Computed properties of CuInS2 (Pnma)

The starting structure is a calculated one from the Open Quantum Materials Database.

We optimised the atoms and lattice with plane-wave HSE06 in our DFT code, keeping the symmetry. We then ran r2SCAN+SOC (our DFT code) and the hybrid HSE03+SOC (our DFT code) on the result. For comparison we relaxed it with r2SCAN (our DFT code).

Computing times, on virtual CPUs of a shared AMD EPYC server
Method | k-points | One run
HSE06 (our DFT code) | 2×7×5 | 49 s on 6 CPUs
r2SCAN (our DFT code) | 2×7×5 | 87 s on 1 CPU
r2SCAN+SOC (our DFT code) | 2×7×5 | 66 s on 4 CPUs
HSE03+SOC (our DFT code) | 1×4×3 | 2.2 min on 4 CPUs
One run is the wall time to compute the 16-atom cell from scratch, at fixed geometry with those k-points, plus any analysis of its bands, orbitals and charges, which differs between methods.

The formation energy's elemental references include the S8 molecule. HSE03 is the screened hybrid HSE with about the range that was first printed for it, which is shorter than HSE06's.

data_CuInS2
_symmetry_space_group_name_H-M 'Pnma'
_symmetry_Int_Tables_number 62
_cell_length_a 12.902
_cell_length_b 3.839
_cell_length_c 6.323
_cell_angle_alpha 90
_cell_angle_beta 90
_cell_angle_gamma 90
loop_
_atom_site_label
_atom_site_fract_x
_atom_site_fract_y
_atom_site_fract_z
S1 0.036 0.25 0.7225
S2 0.2029 0.25 0.2803
Cu1 0.0627 0.25 0.0689
In1 0.3601 0.25 0.0241

In has 6 S at 2.59 to 2.75 Å.

Property | Method and value
Band gap (eV) | HSE06 gives 1.39, r2SCAN gives 0.68, r2SCAN+SOC gives 0.73, HSE03+SOC gives 1.22
Formation energy (eV/atom) | HSE06 gives −0.547, r2SCAN gives −0.593
Volume per atom (Å³) | HSE06 gives 19.57, r2SCAN gives 19.53
Harmonic-mean electron mass (m_e) | r2SCAN gives 0.105

PBEsol in our DFT code disagrees on the band gap, giving 0.21 eV. SOGGA typically makes a semiconductor's gap 1.2 eV too narrow. SOGGA in the program VASP disagrees on the band gap, giving 0.32 eV.

A sample of this composition has been made, with a cell that fits I-42d (quoted by Xiong et al., 2025).

At 0 K, PBEsol in our DFT code finds a vibration that is very soft or unstable.